Relaxed structures: Y3InN2

In Y3InN2, one Y atom in 18 (6-fold site) was replaced by Gd or Hf. All runs used one cell of 36 atoms, in which the atoms and the lattice relaxed.

Y3InN2 (P63/mmc), relaxed in PBEsol:
{"group": "P6_3/mmc", "cell": {"a": 3.468, "c": 21.27}, "sites": [["In", "2b", 0, 0, 0.25], ["N", "4f", "1/3", "2/3", 0.0681], ["Y", "2a", 0, 0, 0], ["Y", "4f", "1/3", "2/3", 0.6267]]}

Y3InN2 (P63/mmc), relaxed in HSE12:
{"group": "P6_3/mmc", "cell": {"a": 3.498, "c": 21.278}, "sites": [["In", "2b", 0, 0, 0.25], ["N", "4f", "1/3", "2/3", 0.5679], ["Y", "2a", 0, 0, 0], ["Y", "4f", "1/3", "2/3", 0.1275]]}

Gd substituting for Y (6-fold site) in Y3InN2 (P63/mmc), 1 in 18, spin-polarized, relaxed in PBEsol:
{"group": "P-31m", "cell": {"a": 6.011, "c": 21.289}, "sites": [["Gd", "1a", 0, 0, 0], ["In", "2e", 0, 0, 0.2503], ["In", "4h", "1/3", "2/3", 0.2502], ["N", "6k", 0, 0.3333, 0.568], ["N", "6k", 0, 0.3351, 0.9313], ["Y", "1b", 0, 0, 0.5], ["Y", "2c", "1/3", "2/3", 0], ["Y", "2d", "1/3", "2/3", 0.5], ["Y", "6k", 0, 0.3332, 0.1269], ["Y", "6k", 0, 0.3333, 0.3735]]}

Gd substituting for Y (6-fold site) in Y3InN2 (P63/mmc), 1 in 18, spin-polarized, relaxed in r2SCAN:
{"group": "P-31m", "cell": {"a": 6.082, "c": 21.345}, "sites": [["Gd", "1a", 0, 0, 0], ["In", "2e", 0, 0, 0.2503], ["In", "4h", "1/3", "2/3", 0.2503], ["N", "6k", 0, 0.3333, 0.5679], ["N", "6k", 0, 0.3357, 0.9314], ["Y", "1b", 0, 0, 0.5], ["Y", "2c", "1/3", "2/3", 0], ["Y", "2d", "1/3", "2/3", 0.5], ["Y", "6k", 0, 0.3333, 0.128], ["Y", "6k", 0, 0.3333, 0.3725]]}

Gd substituting for Y (6-fold site) in Y3InN2 (P63/mmc), 1 in 18, spin-polarized, relaxed in HSE06:
{"group": "P-31m", "cell": {"a": 6.067, "c": 21.345}, "sites": [["Gd", "1a", 0, 0, 0], ["In", "2e", 0, 0, 0.2504], ["In", "4h", "1/3", "2/3", 0.2503], ["N", "6k", 0, 0.3333, 0.5678], ["N", "6k", 0, 0.3361, 0.9313], ["Y", "1b", 0, 0, 0.5], ["Y", "2c", "1/3", "2/3", 0], ["Y", "2d", "1/3", "2/3", 0.5], ["Y", "6k", 0, 0.3333, 0.3729], ["Y", "6k", 0, 0.3334, 0.1276]]}

Gd substituting for Y (6-fold site) in Y3InN2 (P63/mmc), 1 in 18, spin-polarized, relaxed in HSE12:
{"group": "P-31m", "cell": {"a": 6.065, "c": 21.305}, "sites": [["Gd", "1a", 0, 0, 0], ["In", "2e", 0, 0, 0.2504], ["In", "4h", "1/3", "2/3", 0.2503], ["N", "6k", 0, 0.3333, 0.5678], ["N", "6k", 0, 0.3363, 0.9313], ["Y", "1b", 0, 0, 0.5], ["Y", "2c", "1/3", "2/3", 0], ["Y", "2d", "1/3", "2/3", 0.5], ["Y", "6k", 0, 0.3333, 0.3727], ["Y", "6k", 0, 0.3334, 0.1279]]}

Hf substituting for Y (6-fold site) in Y3InN2 (P63/mmc), 1 in 18, relaxed in PBEsol:
{"group": "P-31m", "cell": {"a": 5.977, "c": 21.17}, "sites": [["Hf", "1a", 0, 0, 0], ["In", "2e", 0, 0, 0.2477], ["In", "4h", "1/3", "2/3", 0.2485], ["N", "6k", 0, 0.3187, 0.936], ["N", "6k", 0, 0.3333, 0.5686], ["Y", "1b", 0, 0, 0.5], ["Y", "2c", "1/3", "2/3", 0], ["Y", "2d", "1/3", "2/3", 0.5], ["Y", "6k", 0, 0.3332, 0.3724], ["Y", "6k", 0, 0.3351, 0.1245]]}

Hf substituting for Y (6-fold site) in Y3InN2 (P63/mmc), 1 in 18, relaxed in r2SCAN:
{"group": "P-31m", "cell": {"a": 6.047, "c": 21.219}, "sites": [["Hf", "1a", 0, 0, 0], ["In", "2e", 0, 0, 0.2478], ["In", "4h", "1/3", "2/3", 0.2485], ["N", "6k", 0, 0.3168, 0.9362], ["N", "6k", 0, 0.3333, 0.5685], ["Y", "1b", 0, 0, 0.5], ["Y", "2c", "1/3", "2/3", 0], ["Y", "2d", "1/3", "2/3", 0.5], ["Y", "6k", 0, 0.3332, 0.3714], ["Y", "6k", 0, 0.3348, 0.1257]]}

Hf substituting for Y (6-fold site) in Y3InN2 (P63/mmc), 1 in 18, relaxed in HSE06:
{"group": "P-31m", "cell": {"a": 6.031, "c": 21.216}, "sites": [["Hf", "1a", 0, 0, 0], ["In", "2e", 0, 0, 0.2478], ["In", "4h", "1/3", "2/3", 0.2485], ["N", "6k", 0, 0.3175, 0.9361], ["N", "6k", 0, 0.3334, 0.5685], ["Y", "1b", 0, 0, 0.5], ["Y", "2c", "1/3", "2/3", 0], ["Y", "2d", "1/3", "2/3", 0.5], ["Y", "6k", 0, 0.3333, 0.3718], ["Y", "6k", 0, 0.3348, 0.1252]]}
